Relaxed structures: Ga2AlSb3

In Ga2AlSb3, a fraction x of the Ga atoms was replaced by In. Every composition used one cell of 12 atoms with 4 of these sites, and the atoms and the lattice relaxed.

Ga2AlSb3 (Cm), relaxed in SOGGA (VASP):
{"group": "Cm", "cell": {"a": 22.423, "b": 4.327, "c": 7.477, "beta": 109.38}, "sites": [["Al", "2a", 0.0001, 0.5, 0.5], ["Al", "2a", 0.3332, 0.5, 0.5002], ["Ga", "2a", 0.0003, 0, 0.0015], ["Ga", "2a", 0.1666, 0, 0.5002], ["Ga", "2a", 0.1667, 0.5, 0], ["Ga", "2a", 0.3329, 0, 0.9986], ["Sb", "2a", 0.1252, 0, 0.1254], ["Sb", "2a", 0.1256, 0.5, 0.6253], ["Sb", "2a", 0.291, 0, 0.6251], ["Sb", "2a", 0.2916, 0.5, 0.1232], ["Sb", "2a", 0.4579, 0, 0.1229], ["Sb", "2a", 0.4588, 0.5, 0.6276]]}

Ga2AlSb3 (Cm), relaxed in r2SCANh+SOC (our DFT code):
{"group": "Cm", "cell": {"a": 22.535, "b": 4.336, "c": 7.512, "beta": 109.47}, "sites": [["Al", "2a", 0.0002, 0.5, 0.5003], ["Al", "2a", 0.3332, 0.5, 0.5005], ["Ga", "2a", 0.0002, 0, 0.0006], ["Ga", "2a", 0.1667, 0, 0.5001], ["Ga", "2a", 0.1667, 0.5, 0.9998], ["Ga", "2a", 0.333, 0, 0.9989], ["Sb", "2a", 0.1251, 0, 0.1252], ["Sb", "2a", 0.1254, 0.5, 0.6252], ["Sb", "2a", 0.2912, 0, 0.6251], ["Sb", "2a", 0.2916, 0.5, 0.1241], ["Sb", "2a", 0.4581, 0, 0.1238], ["Sb", "2a", 0.4586, 0.5, 0.6264]]}

Ga2AlSb3 (Cm), relaxed in LDA (CP2K):
{"group": "Cm", "cell": {"a": 22.287, "b": 4.3, "c": 7.43, "beta": 109.39}, "sites": [["Al", "2a", 0.0001, 0.5, 0.5003], ["Al", "2a", 0.3332, 0.5, 0.5005], ["Ga", "2a", 0.0002, 0, 0.0009], ["Ga", "2a", 0.1667, 0, 0.5001], ["Ga", "2a", 0.1667, 0.5, 0.9998], ["Ga", "2a", 0.333, 0, 0.9989], ["Sb", "2a", 0.1252, 0, 0.1251], ["Sb", "2a", 0.1254, 0.5, 0.625], ["Sb", "2a", 0.2913, 0, 0.6249], ["Sb", "2a", 0.2916, 0.5, 0.1241], ["Sb", "2a", 0.4581, 0, 0.1239], ["Sb", "2a", 0.4586, 0.5, 0.6264]]}

InGa3Al2Sb6 (Cm), relaxed in r2SCAN (our DFT code):
{"group": "Cm", "cell": {"a": 22.858, "b": 4.399, "c": 7.61, "beta": 109.44}, "sites": [["Al", "2a", 0.168, 0, 0.8339], ["Al", "2a", 0.4999, 0, 0.5], ["Ga", "2a", 0.1686, 0.5, 0.3375], ["Ga", "2a", 0.3318, 0.5, 0.1676], ["Ga", "2a", 0.3319, 0, 0.6623], ["In", "2a", 0.4994, 0.5, 0.9987], ["Sb", "2a", 0.0437, 0, 0.6982], ["Sb", "2a", 0.0459, 0.5, 0.2241], ["Sb", "2a", 0.2078, 0.5, 0.0436], ["Sb", "2a", 0.2091, 0, 0.5409], ["Sb", "2a", 0.3691, 0.5, 0.8694], ["Sb", "2a", 0.3748, 0, 0.3737]]}

InGa3Al2Sb6 (Cm), relaxed in PBEsol (our DFT code):
{"group": "Cm", "cell": {"a": 22.762, "b": 4.385, "c": 7.578, "beta": 109.42}, "sites": [["Al", "2a", 0.0002, 0.5, 0.5005], ["Al", "2a", 0.3319, 0.5, 0.4977], ["Ga", "2a", 0.1679, 0.5, 0.9982], ["Ga", "2a", 0.1682, 0, 0.5041], ["Ga", "2a", 0.3314, 0, 0.0005], ["In", "2a", 0.0007, 0, 0], ["Sb", "2a", 0.1254, 0.5, 0.6241], ["Sb", "2a", 0.1309, 0, 0.1311], ["Sb", "2a", 0.2909, 0.5, 0.1225], ["Sb", "2a", 0.2921, 0, 0.6281], ["Sb", "2a", 0.4542, 0, 0.1322], ["Sb", "2a", 0.4563, 0.5, 0.6109]]}

InGaAlSb3 (Cm), relaxed in r2SCAN (our DFT code):
{"group": "Cm", "cell": {"a": 23.085, "b": 4.445, "c": 7.703, "beta": 109.4}, "sites": [["Al", "2a", 0.333, 0.5, 0.1692], ["Al", "2a", 0.4984, 0, 0.4957], ["Ga", "2a", 0.1681, 0.5, 0.3383], ["Ga", "2a", 0.333, 0, 0.6617], ["In", "2a", 0.1684, 0, 0.8329], ["In", "2a", 0.4992, 0.5, 0.0022], ["Sb", "2a", 0.1212, 0.5, 0.6097], ["Sb", "2a", 0.1289, 0, 0.1413], ["Sb", "2a", 0.2909, 0.5, 0.4596], ["Sb", "2a", 0.2979, 0, 0.9615], ["Sb", "2a", 0.4553, 0, 0.7757], ["Sb", "2a", 0.4556, 0.5, 0.3022]]}

InGaAlSb3 (Cm), relaxed in PBEsol (our DFT code):
{"group": "Cm", "cell": {"a": 22.987, "b": 4.43, "c": 7.667, "beta": 109.45}, "sites": [["Al", "2a", 0.0014, 0.5, 0.5042], ["Al", "2a", 0.1673, 0, 0.831], ["Ga", "2a", 0.167, 0.5, 0.3388], ["Ga", "2a", 0.3319, 0, 0.6619], ["In", "2a", 0.0008, 0, 0.9976], ["In", "2a", 0.3316, 0.5, 0.1668], ["Sb", "2a", 0.0445, 0, 0.6978], ["Sb", "2a", 0.0446, 0.5, 0.2239], ["Sb", "2a", 0.2021, 0.5, 0.039], ["Sb", "2a", 0.2092, 0, 0.5403], ["Sb", "2a", 0.3711, 0.5, 0.8588], ["Sb", "2a", 0.3785, 0, 0.3899]]}

InGaAlSb3 (Cm), relaxed in SOGGA (VASP):
{"group": "Cm", "cell": {"a": 22.922, "b": 4.417, "c": 7.644, "beta": 109.46}, "sites": [["Al", "2a", 0.3326, 0.5, 0.1689], ["Al", "2a", 0.4987, 0, 0.4961], ["Ga", "2a", 0.168, 0.5, 0.3379], ["Ga", "2a", 0.333, 0, 0.6607], ["In", "2a", 0.1685, 0, 0.8335], ["In", "2a", 0.4992, 0.5, 0.0025], ["Sb", "2a", 0.1217, 0.5, 0.6103], ["Sb", "2a", 0.1289, 0, 0.1413], ["Sb", "2a", 0.2907, 0.5, 0.46], ["Sb", "2a", 0.2979, 0, 0.9603], ["Sb", "2a", 0.4553, 0, 0.7764], ["Sb", "2a", 0.4555, 0.5, 0.3021]]}

InGaAlSb3 (Cm), relaxed in r2SCANh+SOC (our DFT code):
{"group": "Cm", "cell": {"a": 23.023, "b": 4.428, "c": 7.685, "beta": 109.37}, "sites": [["Al", "2a", 0.333, 0.5, 0.1692], ["Al", "2a", 0.4985, 0, 0.4959], ["Ga", "2a", 0.1681, 0.5, 0.3382], ["Ga", "2a", 0.333, 0, 0.6618], ["In", "2a", 0.1683, 0, 0.8331], ["In", "2a", 0.4992, 0.5, 0.0022], ["Sb", "2a", 0.1214, 0.5, 0.6099], ["Sb", "2a", 0.1288, 0, 0.141], ["Sb", "2a", 0.2909, 0.5, 0.4596], ["Sb", "2a", 0.2977, 0, 0.9612], ["Sb", "2a", 0.4553, 0, 0.7759], ["Sb", "2a", 0.4556, 0.5, 0.302]]}

InGaAlSb3 (Cm), relaxed in LDA (CP2K):
{"group": "Cm", "cell": {"a": 22.783, "b": 4.39, "c": 7.599, "beta": 109.43}, "sites": [["Al", "2a", 0.3328, 0.5, 0.1691], ["Al", "2a", 0.4986, 0, 0.4956], ["Ga", "2a", 0.1681, 0.5, 0.3381], ["Ga", "2a", 0.333, 0, 0.6614], ["In", "2a", 0.1684, 0, 0.8332], ["In", "2a", 0.4992, 0.5, 0.0022], ["Sb", "2a", 0.1214, 0.5, 0.6101], ["Sb", "2a", 0.1289, 0, 0.1412], ["Sb", "2a", 0.2909, 0.5, 0.4597], ["Sb", "2a", 0.2978, 0, 0.9613], ["Sb", "2a", 0.4555, 0, 0.7759], ["Sb", "2a", 0.4555, 0.5, 0.3022]]}

In3GaAl2Sb6 (Cm), relaxed in r2SCAN (our DFT code):
{"group": "Cm", "cell": {"a": 23.314, "b": 4.492, "c": 7.79, "beta": 109.37}, "sites": [["Al", "2a", 0.333, 0.5, 0.1705], ["Al", "2a", 0.5, 0, 0.4948], ["Ga", "2a", 0.1665, 0.5, 0.3329], ["In", "2a", 0.167, 0, 0.8329], ["In", "2a", 0.3334, 0, 0.6629], ["In", "2a", 0.4999, 0.5, 0.006], ["Sb", "2a", 0.1223, 0.5, 0.6082], ["Sb", "2a", 0.1279, 0, 0.1405], ["Sb", "2a", 0.2872, 0.5, 0.444], ["Sb", "2a", 0.2959, 0, 0.9728], ["Sb", "2a", 0.4554, 0.5, 0.3033], ["Sb", "2a", 0.4614, 0, 0.7812]]}

In3GaAl2Sb6 (Cm), relaxed in PBEsol (our DFT code):
{"group": "Cm", "cell": {"a": 23.21, "b": 4.476, "c": 7.749, "beta": 109.41}, "sites": [["Al", "2a", 0.0001, 0.5, 0.4948], ["Al", "2a", 0.3329, 0.5, 0.1699], ["Ga", "2a", 0.1664, 0.5, 0.3327], ["In", "2a", 0.1669, 0, 0.833], ["In", "2a", 0.3335, 0, 0.6625], ["In", "2a", 0.4998, 0.5, 0.0065], ["Sb", "2a", 0.1225, 0.5, 0.6087], ["Sb", "2a", 0.1279, 0, 0.1405], ["Sb", "2a", 0.2873, 0.5, 0.444], ["Sb", "2a", 0.2958, 0, 0.972], ["Sb", "2a", 0.4554, 0.5, 0.3036], ["Sb", "2a", 0.4615, 0, 0.7818]]}

In2AlSb3 (Cm), relaxed in r2SCAN (our DFT code):
{"group": "Cm", "cell": {"a": 23.601, "b": 4.547, "c": 7.869, "beta": 109.44}, "sites": [["Al", "2a", 0.3346, 0.5, 0.4997], ["Al", "2a", 0.4986, 0, 0.5012], ["In", "2a", 0.1668, 0.5, 0.9991], ["In", "2a", 0.1672, 0, 0.5017], ["In", "2a", 0.3344, 0, 0.0022], ["In", "2a", 0.4984, 0.5, 0.9952], ["Sb", "2a", 0.1199, 0.5, 0.6206], ["Sb", "2a", 0.1244, 0, 0.1239], ["Sb", "2a", 0.2931, 0.5, 0.1375], ["Sb", "2a", 0.2957, 0, 0.6185], ["Sb", "2a", 0.4564, 0.5, 0.6107], ["Sb", "2a", 0.4606, 0, 0.1398]]}

In2AlSb3 (Cm), relaxed in SOGGA (VASP):
{"group": "Cm", "cell": {"a": 23.408, "b": 4.515, "c": 7.804, "beta": 109.41}, "sites": [["Al", "2a", 0.3344, 0.5, 0.5001], ["Al", "2a", 0.4987, 0, 0.5016], ["In", "2a", 0.1668, 0.5, 0.9992], ["In", "2a", 0.1672, 0, 0.5017], ["In", "2a", 0.3344, 0, 0.0024], ["In", "2a", 0.4983, 0.5, 0.9947], ["Sb", "2a", 0.1202, 0.5, 0.6207], ["Sb", "2a", 0.1243, 0, 0.1239], ["Sb", "2a", 0.293, 0.5, 0.1369], ["Sb", "2a", 0.2955, 0, 0.619], ["Sb", "2a", 0.4564, 0.5, 0.6109], ["Sb", "2a", 0.4606, 0, 0.1389]]}

In2AlSb3 (Cm), relaxed in r2SCANh+SOC (our DFT code):
{"group": "Cm", "cell": {"a": 23.538, "b": 4.528, "c": 7.848, "beta": 109.47}, "sites": [["Al", "2a", 0.3346, 0.5, 0.4997], ["Al", "2a", 0.4986, 0, 0.501], ["In", "2a", 0.1668, 0.5, 0.9992], ["In", "2a", 0.1672, 0, 0.5017], ["In", "2a", 0.3344, 0, 0.0021], ["In", "2a", 0.4984, 0.5, 0.9951], ["Sb", "2a", 0.12, 0.5, 0.6208], ["Sb", "2a", 0.1243, 0, 0.1241], ["Sb", "2a", 0.293, 0.5, 0.1373], ["Sb", "2a", 0.2956, 0, 0.6187], ["Sb", "2a", 0.4564, 0.5, 0.611], ["Sb", "2a", 0.4605, 0, 0.1393]]}

In2AlSb3 (Cm), relaxed in LDA (CP2K):
{"group": "Cm", "cell": {"a": 23.274, "b": 4.487, "c": 7.76, "beta": 109.42}, "sites": [["Al", "2a", 0.3345, 0.5, 0.5], ["Al", "2a", 0.4986, 0, 0.5014], ["In", "2a", 0.1668, 0.5, 0.999], ["In", "2a", 0.1672, 0, 0.5017], ["In", "2a", 0.3344, 0, 0.0022], ["In", "2a", 0.4984, 0.5, 0.995], ["Sb", "2a", 0.12, 0.5, 0.6205], ["Sb", "2a", 0.1244, 0, 0.1239], ["Sb", "2a", 0.2931, 0.5, 0.1374], ["Sb", "2a", 0.2957, 0, 0.6187], ["Sb", "2a", 0.4564, 0.5, 0.6107], ["Sb", "2a", 0.4606, 0, 0.1395]]}
